Relaxed structures: FeCoSi

The amount of Ga in strained FeCoSi was varied, by putting it in place of one Fe atom (site 2 of 2) in cells of 36, 18 and 12 atoms. In each cell the atoms and the lattice normal to the strained plane relaxed.

FeCoSi (P-3m1), under -1.2% of biaxial strain in the (0001) plane (on the ordered crystal's own axes), spin-polarized, relaxed in PBE (VASP):
{"group": "P-3m1", "cell": {"a": 3.898, "c": 4.906}, "sites": [["Co", "2d", "1/3", "2/3", 0.6762], ["Fe", "1a", 0, 0, 0], ["Fe", "1b", 0, 0, 0.5], ["Si", "2d", "1/3", "2/3", 0.1809]]}

Ga substituting for Fe (site 2 of 2) in FeCoSi (P-3m1), under -1.2% of biaxial strain in the (0001) plane (on the ordered crystal's own axes), 8.33% Ga, spin-polarized, relaxed in PBE (VASP) (doubtful: the cell's symmetry or starting geometry may have kept it from a lower structure):
{"group": "P-31m", "cell": {"a": 6.751, "c": 9.921}, "sites": [["Co", "6k", 0, 0.3131, 0.1384], ["Co", "6k", 0, 0.3317, 0.6456], ["Fe", "1b", 0, 0, 0.5], ["Fe", "2c", "1/3", "2/3", 0], ["Fe", "2d", "1/3", "2/3", 0.5], ["Fe", "2e", 0, 0, 0.2546], ["Fe", "4h", "1/3", "2/3", 0.2525], ["Ga", "1a", 0, 0, 0], ["Si", "6k", 0, 0.3354, 0.3998], ["Si", "6k", 0, 0.359, 0.8904]]}

Ga substituting for Fe (site 2 of 2) in FeCoSi (P-3m1), under -1.2% of biaxial strain in the (0001) plane (on the ordered crystal's own axes), 16.7% Ga, spin-polarized, relaxed in PBE (VASP):
{"group": "R-3", "cell": {"a": 6.751, "c": 14.761}, "sites": [["Co", "18f", 0.0005, 0.6678, 0.393], ["Fe", "3b", 0, 0, 0.5], ["Fe", "6c", 0, 0, 0.1671], ["Fe", "6c", 0, 0, 0.3333], ["Ga", "3a", 0, 0, 0], ["Si", "18f", 0.0011, 0.6642, 0.8922]]}

Ga substituting for Fe (site 2 of 2) in FeCoSi (P-3m1), under -1.2% of biaxial strain in the (0001) plane (on the ordered crystal's own axes), 25% Ga, spin-polarized, relaxed in PBE (VASP):
12
Lattice="1.949 -3.3757 0 1.949 3.3757 0 0 0 9.9262" pbc="T T T"
Ga 0 0 0
Co 1.949 -1.125 0.944
Si 1.949 1.125 1.659
Fe 0 0 2.51
Si 1.949 -1.125 3.374
Co 1.949 1.125 4.11
Fe 0 0 4.963
Co 1.949 -1.125 5.816
Si 1.949 1.125 6.552
Fe 0 0 7.417
Si 1.949 -1.125 8.267
Co 1.949 1.125 8.982
